Relaxed structures: Ti3Si2

In Ti3Si2, one Ti atom in 18 (4-fold site) was replaced by Mn or W. All runs used one cell of 30 atoms, in which the atoms and the lattice relaxed.

Ti3Si2 (P4/mbm), relaxed in r2SCAN+rVV10:
{"group": "P4/mbm", "cell": {"a": 6.662, "c": 3.388}, "sites": [["Si", "4g", 0.1267, 0.3733, 0], ["Ti", "2a", 0, 0, 0], ["Ti", "4h", 0.1722, 0.6722, 0.5]]}

Ti3Si2 (P4/mbm), relaxed in HISS:
{"group": "P4/mbm", "cell": {"a": 6.613, "c": 3.372}, "sites": [["Si", "4g", 0.1272, 0.3728, 0], ["Ti", "2a", 0, 0, 0], ["Ti", "4h", 0.1717, 0.6717, 0.5]]}

Ti3Si2 (P4/mbm), relaxed in HSE06:
{"group": "P4/mbm", "cell": {"a": 6.643, "c": 3.386}, "sites": [["Si", "4g", 0.1273, 0.3727, 0], ["Ti", "2a", 0, 0, 0], ["Ti", "4h", 0.1718, 0.6718, 0.5]]}

Mn substituting for Ti (4-fold site) in Ti3Si2 (P4/mbm), 1 in 18, spin-polarized, relaxed in r2SCAN:
{"group": "P4/m", "cell": {"a": 6.652, "c": 10.195}, "sites": [["Mn", "1a", 0, 0, 0], ["Si", "4j", 0.1253, 0.372, 0], ["Si", "8l", 0.127, 0.3733, 0.3332], ["Ti", "1c", 0.5, 0.5, 0], ["Ti", "2g", 0, 0, 0.3336], ["Ti", "2h", 0.5, 0.5, 0.3327], ["Ti", "4k", 0.1716, 0.6725, 0.5], ["Ti", "8l", 0.1733, 0.6714, 0.1669]]}

Mn substituting for Ti (4-fold site) in Ti3Si2 (P4/mbm), 1 in 18, spin-polarized, relaxed in PBEsol:
{"group": "P4/m", "cell": {"a": 6.598, "c": 10.101}, "sites": [["Mn", "1a", 0, 0, 0], ["Si", "4j", 0.1245, 0.3679, 0], ["Si", "8l", 0.1279, 0.3731, 0.3332], ["Ti", "1c", 0.5, 0.5, 0], ["Ti", "2g", 0, 0, 0.3329], ["Ti", "2h", 0.5, 0.5, 0.3332], ["Ti", "4k", 0.1715, 0.6726, 0.5], ["Ti", "8l", 0.1715, 0.6731, 0.1665]]}

Mn substituting for Ti (4-fold site) in Ti3Si2 (P4/mbm), 1 in 18, spin-polarized, relaxed in r2SCAN+rVV10:
{"group": "P4/m", "cell": {"a": 6.642, "c": 10.161}, "sites": [["Mn", "1a", 0, 0, 0], ["Si", "4j", 0.1253, 0.372, 0], ["Si", "8l", 0.1271, 0.3733, 0.3331], ["Ti", "1c", 0.5, 0.5, 0], ["Ti", "2g", 0, 0, 0.3335], ["Ti", "2h", 0.5, 0.5, 0.3327], ["Ti", "4k", 0.1716, 0.6726, 0.5], ["Ti", "8l", 0.1732, 0.6716, 0.1668]]}

Mn substituting for Ti (4-fold site) in Ti3Si2 (P4/mbm), 1 in 18, spin-polarized, relaxed in HISS:
{"group": "P4/m", "cell": {"a": 6.607, "c": 10.176}, "sites": [["Mn", "1a", 0, 0, 0], ["Si", "4j", 0.1263, 0.3747, 0], ["Si", "8l", 0.1271, 0.3723, 0.3333], ["Ti", "1c", 0.5, 0.5, 0], ["Ti", "2g", 0, 0, 0.3349], ["Ti", "2h", 0.5, 0.5, 0.3328], ["Ti", "4k", 0.1709, 0.6715, 0.5], ["Ti", "8l", 0.1737, 0.6692, 0.1672]]}

Mn substituting for Ti (4-fold site) in Ti3Si2 (P4/mbm), 1 in 18, spin-polarized, relaxed in HSE06:
{"group": "P4/m", "cell": {"a": 6.637, "c": 10.169}, "sites": [["Mn", "1a", 0, 0, 0], ["Si", "4j", 0.1271, 0.3744, 0], ["Si", "8l", 0.1275, 0.3724, 0.3332], ["Ti", "1c", 0.5, 0.5, 0], ["Ti", "2g", 0, 0, 0.3347], ["Ti", "2h", 0.5, 0.5, 0.3323], ["Ti", "4k", 0.1711, 0.672, 0.5], ["Ti", "8l", 0.1738, 0.6698, 0.1671]]}

W substituting for Ti (4-fold site) in Ti3Si2 (P4/mbm), 1 in 18, relaxed in r2SCAN:
{"group": "P4/m", "cell": {"a": 6.646, "c": 10.202}, "sites": [["Si", "4j", 0.1283, 0.3737, 0], ["Si", "8l", 0.1275, 0.3738, 0.3336], ["Ti", "1c", 0.5, 0.5, 0], ["Ti", "2g", 0, 0, 0.3342], ["Ti", "2h", 0.5, 0.5, 0.3341], ["Ti", "4k", 0.1719, 0.6723, 0.5], ["Ti", "8l", 0.1691, 0.6757, 0.1663], ["W", "1a", 0, 0, 0]]}

W substituting for Ti (4-fold site) in Ti3Si2 (P4/mbm), 1 in 18, relaxed in PBEsol:
{"group": "P4/m", "cell": {"a": 6.621, "c": 10.084}, "sites": [["Si", "4j", 0.129, 0.3735, 0], ["Si", "8l", 0.1279, 0.3734, 0.3337], ["Ti", "1c", 0.5, 0.5, 0], ["Ti", "2g", 0, 0, 0.3337], ["Ti", "2h", 0.5, 0.5, 0.3338], ["Ti", "4k", 0.1719, 0.6723, 0.5], ["Ti", "8l", 0.1691, 0.6756, 0.1664], ["W", "1a", 0, 0, 0]]}

W substituting for Ti (4-fold site) in Ti3Si2 (P4/mbm), 1 in 18, relaxed in r2SCAN+rVV10:
{"group": "P4/m", "cell": {"a": 6.638, "c": 10.166}, "sites": [["Si", "4j", 0.1284, 0.3738, 0], ["Si", "8l", 0.1275, 0.3738, 0.3336], ["Ti", "1c", 0.5, 0.5, 0], ["Ti", "2g", 0, 0, 0.3343], ["Ti", "2h", 0.5, 0.5, 0.334], ["Ti", "4k", 0.172, 0.6723, 0.5], ["Ti", "8l", 0.1691, 0.6757, 0.1663], ["W", "1a", 0, 0, 0]]}

W substituting for Ti (4-fold site) in Ti3Si2 (P4/mbm), 1 in 18, relaxed in HISS:
{"group": "P4/m", "cell": {"a": 6.583, "c": 10.153}, "sites": [["Si", "4j", 0.1293, 0.3739, 0], ["Si", "8l", 0.1279, 0.3733, 0.3336], ["Ti", "1c", 0.5, 0.5, 0], ["Ti", "2g", 0, 0, 0.3358], ["Ti", "2h", 0.5, 0.5, 0.335], ["Ti", "4k", 0.1714, 0.6715, 0.5], ["Ti", "8l", 0.1686, 0.6749, 0.1665], ["W", "1a", 0, 0, 0]]}

W substituting for Ti (4-fold site) in Ti3Si2 (P4/mbm), 1 in 18, relaxed in HSE06:
{"group": "P4/m", "cell": {"a": 6.62, "c": 10.16}, "sites": [["Si", "4j", 0.1292, 0.3736, 0], ["Si", "8l", 0.128, 0.3732, 0.3336], ["Ti", "1c", 0.5, 0.5, 0], ["Ti", "2g", 0, 0, 0.3358], ["Ti", "2h", 0.5, 0.5, 0.3345], ["Ti", "4k", 0.1716, 0.6718, 0.5], ["Ti", "8l", 0.1688, 0.6752, 0.1665], ["W", "1a", 0, 0, 0]]}
